Relaxed structures: Sc2Ti2Sn2O

In Sc2Ti2Sn2O, one O atom in 5 was replaced by N, F or Cl. All runs used one cell of 35 atoms, in which the atoms and the lattice relaxed.

Sc2Ti2Sn2O (I4/mmm), relaxed in r2SCAN+rVV10+SOC:
{"group": "I4/mmm", "cell": {"a": 4.139, "c": 14.861}, "sites": [["O", "2a", 0, 0, 0], ["Sc", "4e", 0, 0, 0.1593], ["Sn", "4e", 0, 0, 0.3595], ["Ti", "4c", 0, 0.5, 0]]}

Sc2Ti2Sn2O (I4/mmm), relaxed in HSE06:
{"group": "I4/mmm", "cell": {"a": 4.124, "c": 14.953}, "sites": [["O", "2a", 0, 0, 0], ["Sc", "4e", 0, 0, 0.1614], ["Sn", "4e", 0, 0, 0.3607], ["Ti", "4c", 0, 0.5, 0]]}

Sc2Ti2Sn2O (I4/mmm), relaxed in HISS:
{"group": "I4/mmm", "cell": {"a": 4.075, "c": 15.38}, "sites": [["O", "2a", 0, 0, 0], ["Sc", "4e", 0, 0, 0.1706], ["Sn", "4e", 0, 0, 0.3638], ["Ti", "4c", 0, 0.5, 0]]}

N substituting for O in Sc2Ti2Sn2O (I4/mmm), 1 in 5, relaxed in r2SCAN:
{"group": "I4/m", "cell": {"a": 9.295, "c": 14.895}, "sites": [["N", "2a", 0, 0, 0], ["O", "8h", 0.1014, 0.2999, 0.5], ["Sc", "4e", 0, 0, 0.1563], ["Sc", "16i", 0.1008, 0.2999, 0.3417], ["Sn", "4e", 0, 0, 0.359], ["Sn", "16i", 0.1, 0.3008, 0.1406], ["Ti", "4c", 0, 0.5, 0], ["Ti", "8h", 0.0985, 0.7999, 0.5], ["Ti", "8h", 0.1004, 0.8028, 0]]}

N substituting for O in Sc2Ti2Sn2O (I4/mmm), 1 in 5, relaxed in PBEsol:
{"group": "I4/m", "cell": {"a": 9.217, "c": 14.722}, "sites": [["N", "2a", 0, 0, 0], ["O", "8h", 0.1007, 0.3, 0.5], ["Sc", "4e", 0, 0, 0.1558], ["Sc", "16i", 0.1005, 0.3001, 0.3425], ["Sn", "4e", 0, 0, 0.3585], ["Sn", "16i", 0.1, 0.3004, 0.141], ["Ti", "4c", 0, 0.5, 0], ["Ti", "8h", 0.0992, 0.8001, 0.5], ["Ti", "8h", 0.0998, 0.8021, 0]]}

N substituting for O in Sc2Ti2Sn2O (I4/mmm), 1 in 5, relaxed in r2SCAN+rVV10+SOC:
{"group": "I4/m", "cell": {"a": 9.265, "c": 14.837}, "sites": [["N", "2a", 0, 0, 0], ["O", "8h", 0.1014, 0.2998, 0.5], ["Sc", "4e", 0, 0, 0.1566], ["Sc", "16i", 0.1008, 0.2999, 0.3414], ["Sn", "4e", 0, 0, 0.3588], ["Sn", "16i", 0.0999, 0.3008, 0.1407], ["Ti", "4c", 0, 0.5, 0], ["Ti", "8h", 0.0985, 0.7999, 0.5], ["Ti", "8h", 0.1008, 0.8028, 0]]}

N substituting for O in Sc2Ti2Sn2O (I4/mmm), 1 in 5, relaxed in HISS (doubtful: the cells may differ in a second way, such as a distortion that only some of them made, so their differences needn't come from the stated change):
{"group": "I4/m", "cell": {"a": 9.266, "c": 14.904}, "sites": [["N", "2a", 0, 0, 0], ["O", "8h", 0.1032, 0.3014, 0.5], ["Sc", "4e", 0, 0, 0.1632], ["Sc", "16i", 0.1018, 0.2956, 0.3408], ["Sn", "4e", 0, 0, 0.3694], ["Sn", "16i", 0.0955, 0.3003, 0.1421], ["Ti", "4c", 0, 0.5, 0], ["Ti", "8h", 0.1123, 0.772, 0.5], ["Ti", "8h", 0.1127, 0.8108, 0]]}

F substituting for O in Sc2Ti2Sn2O (I4/mmm), 1 in 5, relaxed in r2SCAN:
{"group": "I4/m", "cell": {"a": 9.292, "c": 15.051}, "sites": [["F", "2a", 0, 0, 0], ["O", "8h", 0.0975, 0.2993, 0.5], ["Sc", "4e", 0, 0, 0.1696], ["Sc", "16i", 0.097, 0.3004, 0.3392], ["Sn", "4e", 0, 0, 0.3634], ["Sn", "16i", 0.1015, 0.297, 0.1395], ["Ti", "4c", 0, 0.5, 0], ["Ti", "8h", 0.0892, 0.7828, 0], ["Ti", "8h", 0.1004, 0.7991, 0.5]]}

F substituting for O in Sc2Ti2Sn2O (I4/mmm), 1 in 5, relaxed in PBEsol:
{"group": "I4/m", "cell": {"a": 9.214, "c": 14.859}, "sites": [["F", "2a", 0, 0, 0], ["O", "8h", 0.0957, 0.299, 0.5], ["Sc", "4e", 0, 0, 0.1681], ["Sc", "16i", 0.0975, 0.2999, 0.3401], ["Sn", "4e", 0, 0, 0.3621], ["Sn", "16i", 0.0999, 0.2974, 0.1396], ["Ti", "4c", 0, 0.5, 0], ["Ti", "8h", 0.1016, 0.7908, 0], ["Ti", "8h", 0.1018, 0.8004, 0.5]]}

F substituting for O in Sc2Ti2Sn2O (I4/mmm), 1 in 5, relaxed in r2SCAN+rVV10+SOC:
{"group": "I4/m", "cell": {"a": 9.263, "c": 14.992}, "sites": [["F", "2a", 0, 0, 0], ["O", "8h", 0.0984, 0.2994, 0.5], ["Sc", "4e", 0, 0, 0.1699], ["Sc", "16i", 0.0973, 0.3003, 0.3391], ["Sn", "4e", 0, 0, 0.3638], ["Sn", "16i", 0.1014, 0.297, 0.1398], ["Ti", "4c", 0, 0.5, 0], ["Ti", "8h", 0.0878, 0.7832, 0], ["Ti", "8h", 0.1004, 0.7979, 0.5]]}

F substituting for O in Sc2Ti2Sn2O (I4/mmm), 1 in 5, relaxed in HSE06:
{"group": "I4/m", "cell": {"a": 9.238, "c": 15.139}, "sites": [["F", "2a", 0, 0, 0], ["O", "8h", 0.1038, 0.2983, 0.5], ["Sc", "4e", 0, 0, 0.1765], ["Sc", "16i", 0.099, 0.2965, 0.3373], ["Sn", "4e", 0, 0, 0.3699], ["Sn", "16i", 0.0995, 0.298, 0.1399], ["Ti", "4c", 0, 0.5, 0], ["Ti", "8h", 0.0819, 0.78, 0], ["Ti", "8h", 0.0974, 0.7865, 0.5]]}

F substituting for O in Sc2Ti2Sn2O (I4/mmm), 1 in 5, relaxed in HISS:
{"group": "I4/m", "cell": {"a": 9.145, "c": 15.523}, "sites": [["F", "2a", 0, 0, 0], ["O", "8h", 0.1074, 0.3008, 0.5], ["Sc", "4e", 0, 0, 0.1802], ["Sc", "16i", 0.0993, 0.2989, 0.3284], ["Sn", "4e", 0, 0, 0.3695], ["Sn", "16i", 0.1014, 0.2988, 0.1369], ["Ti", "4c", 0, 0.5, 0], ["Ti", "8h", 0.0798, 0.779, 0], ["Ti", "8h", 0.094, 0.7963, 0.5]]}

Cl substituting for O in Sc2Ti2Sn2O (I4/mmm), 1 in 5, relaxed in r2SCAN:
{"group": "I4/m", "cell": {"a": 9.393, "c": 15.009}, "sites": [["Cl", "2a", 0, 0, 0], ["O", "8h", 0.0903, 0.2966, 0.5], ["Sc", "4e", 0, 0, 0.1681], ["Sc", "16i", 0.099, 0.299, 0.34], ["Sn", "4e", 0, 0, 0.3636], ["Sn", "16i", 0.1018, 0.2999, 0.1403], ["Ti", "4c", 0, 0.5, 0], ["Ti", "8h", 0.094, 0.7727, 0], ["Ti", "8h", 0.1032, 0.8005, 0.5]]}

Cl substituting for O in Sc2Ti2Sn2O (I4/mmm), 1 in 5, relaxed in PBEsol:
{"group": "I4/m", "cell": {"a": 9.307, "c": 14.833}, "sites": [["Cl", "2a", 0, 0, 0], ["O", "8h", 0.0894, 0.297, 0.5], ["Sc", "4e", 0, 0, 0.1673], ["Sc", "16i", 0.0991, 0.2993, 0.3406], ["Sn", "4e", 0, 0, 0.3624], ["Sn", "16i", 0.1006, 0.3, 0.1399], ["Ti", "4c", 0, 0.5, 0], ["Ti", "8h", 0.1029, 0.8034, 0.5], ["Ti", "8h", 0.1059, 0.7803, 0]]}

Cl substituting for O in Sc2Ti2Sn2O (I4/mmm), 1 in 5, relaxed in r2SCAN+rVV10+SOC:
{"group": "I4/m", "cell": {"a": 9.364, "c": 14.95}, "sites": [["Cl", "2a", 0, 0, 0], ["O", "8h", 0.091, 0.2964, 0.5], ["Sc", "4e", 0, 0, 0.1685], ["Sc", "16i", 0.0992, 0.2988, 0.3399], ["Sn", "4e", 0, 0, 0.364], ["Sn", "16i", 0.1017, 0.3, 0.1406], ["Ti", "4c", 0, 0.5, 0], ["Ti", "8h", 0.0928, 0.7729, 0], ["Ti", "8h", 0.1032, 0.799, 0.5]]}

Cl substituting for O in Sc2Ti2Sn2O (I4/mmm), 1 in 5, relaxed in HSE06:
{"group": "I4/m", "cell": {"a": 9.367, "c": 15.001}, "sites": [["Cl", "2a", 0, 0, 0], ["O", "8h", 0.0964, 0.2946, 0.5], ["Sc", "4e", 0, 0, 0.1704], ["Sc", "16i", 0.102, 0.294, 0.3397], ["Sn", "4e", 0, 0, 0.3686], ["Sn", "16i", 0.0991, 0.3018, 0.1411], ["Ti", "4c", 0, 0.5, 0], ["Ti", "8h", 0.0873, 0.7707, 0], ["Ti", "8h", 0.0996, 0.7857, 0.5]]}

Cl substituting for O in Sc2Ti2Sn2O (I4/mmm), 1 in 5, relaxed in HISS:
{"group": "I4/m", "cell": {"a": 9.355, "c": 14.995}, "sites": [["Cl", "2a", 0, 0, 0], ["O", "8h", 0.0987, 0.2939, 0.5], ["Sc", "4e", 0, 0, 0.171], ["Sc", "16i", 0.1034, 0.2915, 0.3392], ["Sn", "4e", 0, 0, 0.3706], ["Sn", "16i", 0.0982, 0.3029, 0.1415], ["Ti", "4c", 0, 0.5, 0], ["Ti", "8h", 0.0844, 0.7697, 0], ["Ti", "8h", 0.0982, 0.7815, 0.5]]}
